Relaxed structures: Sb2Se2Te

Biaxial strain was applied to a sheet of Sb2Se2Te in its plane. Positive strain is tensile. Only the atoms relaxed in the strained cells.

A sheet of Sb2Se2Te, relaxed in PBE (VASP):
5
Lattice="4.1468 0 0 -2.0734 3.5913 0 0 0 19.9439" pbc="T T F"
Se 2.073 1.197 6.478
Sb 0 2.394 7.98
Se 0 0 9.842
Sb 2.073 1.197 11.683
Te 0 2.394 13.472

A sheet of Sb2Se2Te, +1.5% biaxial strain in its plane, relaxed in PBE (VASP):
5
Lattice="4.2093 0 0 -2.1047 3.6454 0 0 0 19.9439" pbc="T T F"
Se 2.105 1.215 6.531
Sb 0 2.43 8.004
Se 0 0 9.844
Sb 2.105 1.215 11.656
Te 0 2.43 13.421

A sheet of Sb2Se2Te, +3% biaxial strain in its plane, relaxed in PBE (VASP):
5
Lattice="4.2715 0 0 -2.1358 3.6993 0 0 0 19.9439" pbc="T T F"
Se 2.136 1.233 6.584
Sb 0 2.466 8.027
Se 0 0 9.845
Sb 2.136 1.233 11.629
Te 0 2.466 13.37

A sheet of Sb2Se2Te, +4.5% biaxial strain in its plane, relaxed in PBE (VASP):
5
Lattice="4.3337 0 0 -2.1669 3.7531 0 0 0 19.9439" pbc="T T F"
Se 2.167 1.251 6.638
Sb 0 2.502 8.05
Se 0 0 9.846
Sb 2.167 1.251 11.602
Te 0 2.502 13.318
